Relaxed structures: Mg2SiO4

In Mg2SiO4, one Si atom in 8 was replaced by Mn, Cd or Pt. All runs used one cell of 56 atoms, in which the atoms and the lattice relaxed.

Mg2SiO4 (Imma), relaxed in HISS:
{"group": "Imma", "cell": {"a": 5.678, "b": 11.393, "c": 8.221}, "sites": [["Mg", "4a", 0, 0, 0], ["Mg", "4e", 0, 0.25, 0.9711], ["Mg", "8g", 0.25, 0.1275, 0.25], ["O", "4e", 0, 0.25, 0.2172], ["O", "4e", 0, 0.25, 0.7162], ["O", "8h", 0, 0.0102, 0.7443], ["O", "16j", 0.2384, 0.1226, 0.5077], ["Si", "8h", 0, 0.1199, 0.6169]]}

Mn substituting for Si in Mg2SiO4 (Imma), 1 in 8, spin-polarized, relaxed in HSE06:
56
Lattice="2.855 -5.7668 4.1179 2.8533 5.7754 4.1311 -5.7088 0.0103 8.2493" pbc="T T T"
O 0.001 -0.075 2.075
Mn -0.008 1.353 3.111
O 1.424 1.428 4.065
O -1.373 -1.409 4.189
O 1.366 -1.398 4.183
Mg 2.852 -2.867 4.368
Si -0.001 -1.374 5.081
O -0.005 -2.87 5.906
O 2.854 2.856 5.909
O -0.001 -0.106 6.129
O -2.859 -0.11 6.239
Mg -1.437 1.477 6.211
Mg 1.435 1.472 6.212
Mg 4.283 1.475 6.191
Mg 1.42 4.257 6.175
O 2.86 -0.032 6.253
O 2.843 -2.706 6.4
O -0.006 2.877 6.46
Si -2.851 -1.379 7.281
Si 2.851 -1.317 7.281
Mg -0.018 -2.848 8.002
O 1.42 -4.334 8.195
O -4.21 -1.416 8.181
O -1.491 -1.399 8.189
O 1.487 -1.372 8.198
O 4.214 -1.391 8.19
Mg 0 0.018 8.26
O -4.227 1.419 8.332
O -1.494 1.422 8.315
O 1.489 1.433 8.325
O 4.231 1.429 8.343
Mg 0.002 2.894 8.496
Si -2.855 1.389 9.22
Si 2.854 1.403 9.227
O -0.001 -2.875 10.039
O -2.849 2.891 10.031
Mg -1.428 -4.287 10.308
Mg -4.277 -1.506 10.307
Mg -1.426 -1.462 10.314
Mg 1.43 -1.465 10.301
O -2.853 0.124 10.266
O 2.855 0.134 10.271
O 0.002 0.133 10.364
O -2.849 -2.885 10.584
O 0.008 2.9 10.594
Si 0.003 1.4 11.41
Mg -2.836 2.916 12.13
O -1.357 1.431 12.311
O 1.361 1.431 12.318
O -1.355 -1.399 12.425
O 1.363 -1.412 12.431
Mg -2.829 0.004 12.387
Mg 2.828 -0.003 12.375
Mg -2.856 5.769 12.375
Si 0.001 -1.377 13.336
O 0.001 -0.113 14.384

Mn substituting for Si in Mg2SiO4 (Imma), 1 in 8, spin-polarized, relaxed in PBEsol:
56
Lattice="2.8644 -5.776 4.1225 2.8615 5.7868 4.1395 -5.7251 0.0137 8.2614" pbc="T T T"
O 0.004 -0.066 2.069
Mn -0.008 1.337 3.138
O 1.439 1.438 4.075
O -1.379 -1.406 4.187
O 1.374 -1.398 4.183
Mg 2.862 -2.877 4.383
Si 0 -1.369 5.084
O -0.004 -2.872 5.917
O 2.863 2.866 5.92
O -0.001 -0.096 6.142
O -2.867 -0.102 6.242
Mg -1.443 1.482 6.222
Mg 1.44 1.476 6.223
Mg 4.297 1.478 6.201
Mg 1.422 4.268 6.185
O 2.868 -0.03 6.256
O 2.851 -2.722 6.409
O -0.006 2.883 6.471
Si -2.859 -1.375 7.291
Si 2.86 -1.323 7.292
Mg -0.018 -2.847 8.006
O 1.416 -4.329 8.209
O -4.226 -1.416 8.195
O -1.491 -1.397 8.203
O 1.488 -1.372 8.214
O 4.232 -1.393 8.206
Mg 0.001 0.023 8.272
O -4.24 1.424 8.337
O -1.494 1.429 8.328
O 1.49 1.441 8.335
O 4.246 1.435 8.347
Mg 0.002 2.903 8.513
Si -2.865 1.39 9.237
Si 2.865 1.405 9.24
O 0 -2.876 10.053
O -2.854 2.898 10.055
Mg -1.431 -4.29 10.322
Mg -4.286 -1.505 10.322
Mg -1.43 -1.462 10.329
Mg 1.435 -1.464 10.316
O -2.861 0.12 10.289
O 2.866 0.133 10.293
O 0.002 0.13 10.375
O -2.856 -2.887 10.599
O 0.004 2.908 10.604
Si 0.004 1.401 11.428
Mg -2.844 2.927 12.144
O -1.363 1.439 12.333
O 1.37 1.439 12.34
O -1.362 -1.399 12.44
O 1.371 -1.411 12.446
Mg -2.835 0.007 12.408
Mg 2.836 0.003 12.394
Mg -2.864 5.786 12.392
Si 0.002 -1.373 13.355
O 0.003 -0.102 14.41

Mn substituting for Si in Mg2SiO4 (Imma), 1 in 8, spin-polarized, relaxed in r2SCAN:
56
Lattice="2.8558 -5.7641 4.112 2.8536 5.7757 4.1296 -5.7121 0.0138 8.2434" pbc="T T T"
O 0.002 -0.085 2.064
Mn -0.008 1.357 3.094
O 1.426 1.433 4.071
O -1.372 -1.408 4.184
O 1.366 -1.399 4.176
Mg 2.853 -2.866 4.359
Si 0.001 -1.37 5.076
O -0.004 -2.868 5.904
O 2.855 2.857 5.909
O -0.002 -0.102 6.127
O -2.86 -0.106 6.233
O 2.859 -0.028 6.246
Mg -1.438 1.479 6.205
Mg 1.432 1.474 6.205
Mg 1.418 4.258 6.173
O 2.844 -2.704 6.389
O -0.008 2.879 6.457
Si -2.853 -1.376 7.275
Si 2.851 -1.313 7.275
Mg -0.016 -2.844 7.995
O 1.418 -4.325 8.195
O -4.216 -1.415 8.174
O -1.489 -1.397 8.181
O 1.487 -1.367 8.194
O 4.214 -1.389 8.185
Mg -0.001 0.023 8.253
O -4.232 1.423 8.327
O -1.494 1.427 8.309
O 1.488 1.44 8.317
O 4.233 1.434 8.335
Mg 0 2.898 8.491
Si -2.857 1.391 9.217
Si 2.854 1.406 9.22
O -0.003 -2.869 10.034
O -2.858 2.893 10.03
Mg -1.428 -4.283 10.298
Mg -4.278 -1.504 10.297
Mg -1.428 -1.456 10.304
Mg 1.429 -1.459 10.294
O -2.858 0.126 10.263
O 2.856 0.139 10.267
O 0 0.137 10.354
O -2.85 -2.88 10.57
O 0.007 2.902 10.584
Si 0.001 1.402 11.403
Mg -2.842 2.919 12.122
O -1.361 1.435 12.302
O 1.363 1.437 12.308
O -1.36 -1.395 12.413
O 1.363 -1.406 12.42
Mg -2.835 0.01 12.378
Mg 2.831 0.003 12.365
Mg -2.859 5.772 12.365
Si -0.002 -1.372 13.324
O 0 -0.106 14.374
Mg -1.427 1.489 14.428

Cd substituting for Si in Mg2SiO4 (Imma), 1 in 8, spin-polarized, relaxed in HSE06:
56
Lattice="2.8891 -5.8043 4.1869 2.8836 5.772 4.1459 -5.763 -0.0267 8.326" pbc="T T T"
O -0.012 -0.277 1.893
Cd 0.005 1.309 3.182
Mg 2.858 5.729 4.127
O -1.376 -1.378 4.236
O 1.357 -1.358 4.19
Mg 2.872 -2.895 4.403
O 1.75 1.509 4.41
Si 0.007 -1.378 5.116
O -0.009 -2.881 5.931
O 2.864 2.764 5.936
Mg 1.415 4.241 6.14
O 0.003 -0.143 6.21
O 2.83 -2.642 6.335
O -2.899 -0.182 6.335
O 2.919 -0.041 6.366
Mg -1.441 1.39 6.366
Mg 1.448 1.385 6.357
O 0 2.851 6.554
Si 2.879 -1.375 7.325
Si -2.871 -1.446 7.363
Mg -0.088 -2.871 8
O -4.232 -1.499 8.244
O 4.241 -1.485 8.233
O -1.506 -1.445 8.283
O 1.514 -1.415 8.286
Mg 0.027 -0.026 8.375
O -4.247 1.383 8.359
O -1.498 1.374 8.412
O 1.509 1.406 8.425
O 4.261 1.411 8.382
O 1.13 -4.267 8.616
Mg 0.023 2.889 8.574
Si -2.894 1.354 9.281
Si 2.904 1.373 9.295
O -2.881 2.863 10.075
O 0.022 -2.962 10.155
Mg -1.454 -4.384 10.418
Mg -4.288 -1.499 10.366
Mg -1.467 -1.466 10.409
Mg 1.495 -1.52 10.38
O -2.89 0.121 10.366
O 2.903 0.139 10.383
O 0.016 0.056 10.457
O -2.874 -2.928 10.686
O 0.039 2.831 10.68
Si 0.016 1.329 11.506
Mg -2.788 2.877 12.15
O -1.319 1.37 12.418
O 1.346 1.378 12.436
O -1.335 -1.457 12.506
O 1.376 -1.477 12.546
Mg 2.823 -0.049 12.532
Mg -2.806 -0.046 12.583
Si 0.005 -1.448 13.444
O 0.014 -0.195 14.509
Mg -1.412 1.389 14.564

Cd substituting for Si in Mg2SiO4 (Imma), 1 in 8, spin-polarized, relaxed in PBEsol:
56
Lattice="2.8917 -5.8112 4.1821 2.8884 5.7891 4.1538 -5.7716 -0.0188 8.3301" pbc="T T T"
O -0.013 -0.268 1.895
Cd -0.001 1.308 3.188
O -1.383 -1.39 4.227
O 1.367 -1.368 4.188
Mg 2.881 -2.9 4.404
O 1.718 1.497 4.375
Si 0.008 -1.376 5.116
O -0.007 -2.885 5.943
O 2.885 2.811 5.959
O 0.003 -0.136 6.216
Mg 1.412 4.25 6.159
O 2.84 -2.643 6.339
O -2.903 -0.162 6.326
Mg -1.449 1.415 6.342
Mg 1.453 1.411 6.341
O 2.921 -0.026 6.363
O -0.004 2.864 6.552
Si 2.881 -1.363 7.334
Si -2.875 -1.432 7.362
Mg -0.069 -2.876 8.022
O 4.254 -1.476 8.245
O -4.244 -1.489 8.251
O -1.506 -1.439 8.289
O 1.509 -1.412 8.295
Mg 0.02 -0.016 8.365
O -4.263 1.393 8.37
O -1.501 1.389 8.411
O 1.508 1.417 8.423
O 4.278 1.418 8.39
O 1.167 -4.294 8.568
Mg 0.018 2.896 8.584
Si -2.899 1.363 9.292
Si 2.907 1.381 9.303
O -2.885 2.877 10.096
O -0.001 -2.935 10.186
Mg -1.451 -4.377 10.418
Mg -4.291 -1.504 10.373
Mg -1.461 -1.46 10.414
Mg 1.481 -1.508 10.396
O -2.893 0.118 10.379
O 2.904 0.132 10.388
O 0.014 0.073 10.458
O -2.874 -2.926 10.688
O 0.036 2.856 10.68
Si 0.014 1.349 11.517
Mg -2.807 2.89 12.177
O -1.332 1.391 12.435
O 1.357 1.398 12.449
O 1.384 -1.465 12.548
O -1.347 -1.447 12.514
Mg 2.839 -0.035 12.528
Mg -2.82 -0.034 12.577
Si 0.005 -1.434 13.451
O 0.01 -0.171 14.52
Mg -1.419 1.419 14.573
Mg -0.011 -0.084 16.63

Cd substituting for Si in Mg2SiO4 (Imma), 1 in 8, spin-polarized, relaxed in r2SCAN:
56
Lattice="2.8872 -5.8035 4.1748 2.8822 5.7786 4.1438 -5.7595 -0.0199 8.3118" pbc="T T T"
O -0.01 -0.279 1.883
Cd 0.001 1.304 3.17
Mg 2.86 5.733 4.111
O -1.377 -1.381 4.221
O 1.359 -1.36 4.18
Mg 2.874 -2.895 4.391
O 1.727 1.499 4.379
Si 0.008 -1.374 5.106
O -0.005 -2.877 5.928
O 2.875 2.791 5.947
Mg 1.411 4.244 6.14
O 0.004 -0.137 6.199
O 2.831 -2.637 6.32
O -2.898 -0.166 6.318
Mg -1.443 1.406 6.341
Mg 1.45 1.402 6.336
O 2.916 -0.031 6.353
O -0.002 2.858 6.535
Si -2.869 -1.436 7.342
Si 2.876 -1.368 7.313
Mg -0.077 -2.867 8.001
O -4.229 -1.491 8.229
O 4.242 -1.48 8.22
O -1.506 -1.437 8.269
O 1.51 -1.411 8.272
Mg 0.024 -0.017 8.353
O -4.25 1.39 8.352
O -1.501 1.384 8.399
O 1.509 1.413 8.411
O 4.266 1.416 8.375
O 1.153 -4.278 8.569
Mg 0.02 2.892 8.56
Si -2.894 1.361 9.274
Si 2.903 1.382 9.285
O -2.879 2.872 10.071
O 0.008 -2.939 10.159
Mg -4.283 -1.502 10.349
Mg -1.45 -4.374 10.397
Mg -1.461 -1.459 10.392
Mg 1.486 -1.508 10.369
O -2.889 0.12 10.354
O 0.016 0.07 10.438
O 2.903 0.139 10.368
O -2.869 -2.923 10.661
O 0.036 2.846 10.657
Si 0.015 1.345 11.488
Mg -2.795 2.886 12.148
O -1.322 1.384 12.404
O 1.349 1.391 12.418
O 1.379 -1.468 12.524
O -1.338 -1.447 12.488
Mg 2.827 -0.038 12.507
Mg -2.809 -0.037 12.554
Si 0.006 -1.437 13.423
O 0.011 -0.178 14.486
Mg -1.413 1.408 14.543

Pt substituting for Si in Mg2SiO4 (Imma), 1 in 8, spin-polarized, relaxed in PBEsol:
56
Lattice="2.8566 -5.8065 4.1266 2.7825 5.8 4.1681 -5.7832 0.0662 8.3934" pbc="T T T"
O 0.112 -0.212 1.825
Pt -0.359 1.05 3.149
Mg 2.799 -0.014 4.138
O 1.298 1.418 4.105
O 1.331 -1.406 4.171
O -1.379 -1.314 4.215
Mg 2.86 -2.912 4.388
Si 0.003 -1.311 5.132
O 2.777 2.804 5.905
O -0.027 -2.807 5.958
O -0.043 -0.083 6.238
Mg 1.378 4.232 6.176
O 2.787 -0.067 6.287
Mg 1.352 1.451 6.25
O 2.711 -2.723 6.383
O -2.919 -0.075 6.365
Mg -1.535 1.531 6.41
O -0.066 2.928 6.598
Si 2.764 -1.37 7.324
Si -2.91 -1.36 7.392
Mg -0.115 -2.791 8.119
O 4.145 -1.433 8.219
O -1.551 -1.355 8.322
O 1.449 -1.336 8.344
O 4.179 1.45 8.341
Mg -0.078 -5.742 8.424
Mg -0.037 0.055 8.393
O -4.287 1.461 8.414
O 1.452 1.464 8.449
O -1.542 1.47 8.472
O 1.222 -4.168 8.559
Mg -0.046 2.95 8.631
Si 2.857 1.503 9.302
Si -2.942 1.429 9.352
O -0.102 -2.816 10.226
O -2.963 2.947 10.156
Mg -1.498 -4.248 10.432
Mg -4.32 -1.535 10.382
O -2.928 0.158 10.403
Mg 1.346 -1.483 10.45
Mg -1.509 -1.409 10.465
O -0.024 0.162 10.498
O 3.067 0.33 10.484
O -2.922 -2.872 10.713
O -0.076 2.943 10.718
Si -0.113 1.437 11.55
Mg -3.044 2.941 12.246
O -1.496 1.469 12.432
O -1.504 4.363 12.431
O 1.232 1.481 12.486
O -1.469 -1.355 12.557
O 1.283 -1.387 12.568
Si -0.105 -1.354 13.465
O -0.119 -0.078 14.516
Mg -1.572 1.504 14.587
Mg -0.127 0.008 16.566

Pt substituting for Si in Mg2SiO4 (Imma), 1 in 8, spin-polarized, relaxed in r2SCAN:
56
Lattice="2.8631 -5.7829 4.1194 2.7956 5.7857 4.1691 -5.7608 0.0688 8.3582" pbc="T T T"
O 0.097 -0.206 1.827
Pt -0.254 1.081 3.167
O 1.37 1.438 4.146
O 1.336 -1.389 4.173
O -1.365 -1.316 4.206
Mg 2.832 -0.014 4.153
Mg 2.859 -2.899 4.377
Si 0.006 -1.329 5.124
O -0.016 -2.823 5.94
O 2.801 2.816 5.921
O -0.027 -0.09 6.21
Mg 1.381 4.23 6.169
O -2.9 -0.069 6.334
O 2.814 -0.053 6.287
Mg 1.379 1.457 6.265
O 2.744 -2.7 6.366
Mg -1.516 1.537 6.376
O -0.053 2.919 6.569
Si 2.791 -1.356 7.309
Si -2.887 -1.348 7.358
Mg -0.09 -2.775 8.1
O 4.165 -1.425 8.204
O -1.536 -1.347 8.286
O 1.464 -1.33 8.299
Mg -0.061 -5.725 8.375
Mg -0.03 0.06 8.364
O 4.184 1.444 8.359
O -4.266 1.464 8.394
O -1.536 1.469 8.442
O 1.456 1.467 8.418
O 1.251 -4.165 8.505
Mg -0.039 2.947 8.597
Si -2.923 1.433 9.327
Si 2.844 1.469 9.29
O -2.937 2.942 10.131
O -0.072 -2.792 10.19
Mg -1.468 -4.227 10.397
Mg -4.293 -1.513 10.355
Mg -1.48 -1.395 10.437
Mg 1.385 -1.439 10.412
O -2.911 0.169 10.376
O 2.959 0.256 10.419
O -0.019 0.181 10.469
O -2.896 -2.854 10.68
O -0.05 2.947 10.691
Si -0.078 1.448 11.52
Mg -2.971 2.951 12.228
O -1.448 1.476 12.408
O 1.265 1.488 12.448
O -1.459 4.369 12.401
O 1.305 -1.371 12.542
O -1.431 -1.345 12.53
Si -0.073 -1.342 13.436
O -0.084 -0.069 14.48
Mg -1.53 1.516 14.557
Mg -0.087 0.022 16.527

Pt substituting for Si in Mg2SiO4 (Imma), 1 in 8, spin-polarized, relaxed in r2SCAN+rVV10:
56
Lattice="2.8566 -5.7724 4.1078 2.7885 5.775 4.1577 -5.7501 0.0693 8.3373" pbc="T T T"
O 0.099 -0.205 1.82
Pt -0.262 1.076 3.156
Mg 2.822 -0.014 4.141
O 1.364 1.435 4.133
O 1.333 -1.389 4.16
O -1.363 -1.313 4.193
Mg 2.853 -2.895 4.362
Si 0.006 -1.326 5.113
O -0.02 -2.819 5.93
O 2.794 2.81 5.908
O -0.029 -0.087 6.197
Mg 1.374 1.455 6.247
Mg 1.378 4.223 6.155
O 2.735 -2.697 6.346
O -2.894 -0.065 6.317
O 2.805 -0.054 6.266
Mg -1.514 1.535 6.362
O -0.054 2.914 6.55
Si 2.782 -1.355 7.289
Si -2.882 -1.345 7.338
Mg -0.092 -2.768 8.079
O 4.156 -1.422 8.183
O -1.534 -1.342 8.266
O 1.459 -1.328 8.28
Mg -0.03 0.061 8.342
O 4.175 1.438 8.334
Mg -0.062 -5.713 8.353
O -4.26 1.461 8.371
O -1.531 1.469 8.422
O 1.452 1.466 8.395
O 1.247 -4.153 8.485
Mg -0.039 2.943 8.574
Si -2.92 1.431 9.304
Si 2.837 1.467 9.266
O -2.929 2.937 10.11
O -0.072 -2.787 10.167
Mg -4.284 -1.51 10.33
Mg -1.465 -4.22 10.369
Mg -1.478 -1.392 10.409
Mg 1.381 -1.436 10.385
O -2.907 0.167 10.351
O -0.02 0.179 10.44
O 2.958 0.256 10.396
O -2.89 -2.85 10.648
O -0.052 2.942 10.658
Si -0.081 1.446 11.488
Mg -2.97 2.946 12.198
O -1.452 1.474 12.375
O 1.262 1.487 12.416
O -1.461 4.361 12.369
O 1.302 -1.37 12.507
O -1.433 -1.344 12.495
Si -0.076 -1.34 13.401
O -0.085 -0.065 14.442
Mg -1.529 1.513 14.518
Mg -0.09 0.023 16.482

Pt substituting for Si in Mg2SiO4 (Imma), 1 in 8, spin-polarized, relaxed in HISS:
56
Lattice="2.8515 -5.7611 4.1066 2.78 5.7586 4.1517 -5.7418 0.0674 8.3337" pbc="T T T"
O 0.1 -0.187 1.833
Pt -0.277 1.085 3.147
Mg 2.815 -0.017 4.132
O 1.332 1.407 4.103
O 1.326 -1.386 4.165
O -1.351 -1.298 4.195
Mg 2.846 -2.885 4.36
Si 0.006 -1.326 5.112
O -0.021 -2.809 5.914
O 2.784 2.799 5.894
Mg 1.376 4.208 6.141
O -0.027 -0.094 6.187
Mg 1.368 1.447 6.235
O -2.892 -0.075 6.321
O 2.796 -0.067 6.264
O 2.723 -2.71 6.356
Mg -1.516 1.533 6.356
O -0.055 2.909 6.551
Si 2.773 -1.359 7.28
Si -2.879 -1.346 7.339
Mg -0.093 -2.772 8.088
O 4.14 -1.425 8.167
O -1.534 -1.344 8.257
O 1.459 -1.329 8.27
Mg -0.032 0.056 8.335
O 4.161 1.435 8.329
Mg -0.07 -5.705 8.36
O -4.248 1.455 8.368
O -1.535 1.462 8.416
O 1.452 1.454 8.394
O 1.253 -4.162 8.475
Mg -0.038 2.932 8.567
Si -2.914 1.426 9.294
Si 2.832 1.465 9.256
O -2.928 2.926 10.09
O -0.078 -2.781 10.159
Mg -4.284 -1.508 10.32
O -2.897 0.17 10.336
Mg -1.469 -4.209 10.37
Mg -1.479 -1.392 10.405
Mg 1.371 -1.441 10.382
O -0.019 0.181 10.439
O 2.979 0.277 10.391
O -2.892 -2.842 10.649
O -0.055 2.93 10.662
Si -0.084 1.44 11.482
Mg -2.976 2.927 12.19
O -1.45 1.462 12.359
O 1.249 1.475 12.406
O -1.461 4.346 12.355
O 1.291 -1.371 12.506
O -1.429 -1.343 12.493
Si -0.08 -1.343 13.394
O -0.089 -0.079 14.433
Mg -1.535 1.504 14.51
Mg -0.094 0.015 16.477
